Relaxed structures: HfIrCoIn

Films of HfIrCoIn with (110) faces were cut to different thicknesses. Each has the bulk's composition, and bare surfaces. The in-plane lattice was held at the bulk's, and all atoms relaxed.

The (110) surface of HfIrCoIn (F-43m), 4.5 Å film, spin-polarized, relaxed in PBEsol:
8
Lattice="6.3318 0 0 0 4.4773 0 0 0 15.2386" pbc="T T F"
In 6.289 2.239 6.209
Hf 3.125 2.239 6.549
Ir 1.505 0 6.675
Co 4.911 0 6.753
Co 1.745 2.239 8.486
Ir 4.671 2.239 8.564
Hf 6.291 0 8.69
In 3.123 0 9.03

The (110) surface of HfIrCoIn (F-43m), 6.7 Å film, spin-polarized, relaxed in PBEsol:
12
Lattice="6.3318 0 0 0 4.4773 0 0 0 17.4773" pbc="T T F"
In 6.279 2.239 6.2
Ir 1.519 0 6.616
Hf 3.131 2.239 6.582
Co 4.853 0 6.713
Hf 0.025 0 8.739
In 3.174 0 8.739
Co 1.624 2.239 8.739
Ir 4.769 2.239 8.739
Co 4.853 0 10.764
Ir 1.519 0 10.861
Hf 3.131 2.239 10.895
In 6.279 2.239 11.277

The (110) surface of HfIrCoIn (F-43m), 9.0 Å film, spin-polarized, relaxed in PBEsol:
16
Lattice="6.3318 0 0 0 4.4773 0 0 0 19.7159" pbc="T T F"
In 6.271 2.239 6.177
Ir 1.486 0 6.65
Hf 3.113 2.239 6.572
Co 4.875 0 6.75
Co 1.592 2.239 8.679
Ir 4.788 2.239 8.672
Hf 0.028 0 8.778
In 3.175 0 8.758
Hf 3.193 2.239 10.938
Ir 1.622 0 11.044
Co 4.758 0 11.037
In 0.009 2.239 10.958
Co 1.709 2.239 12.966
Hf 6.279 0 13.144
Ir 4.652 2.239 13.066
In 3.105 0 13.538
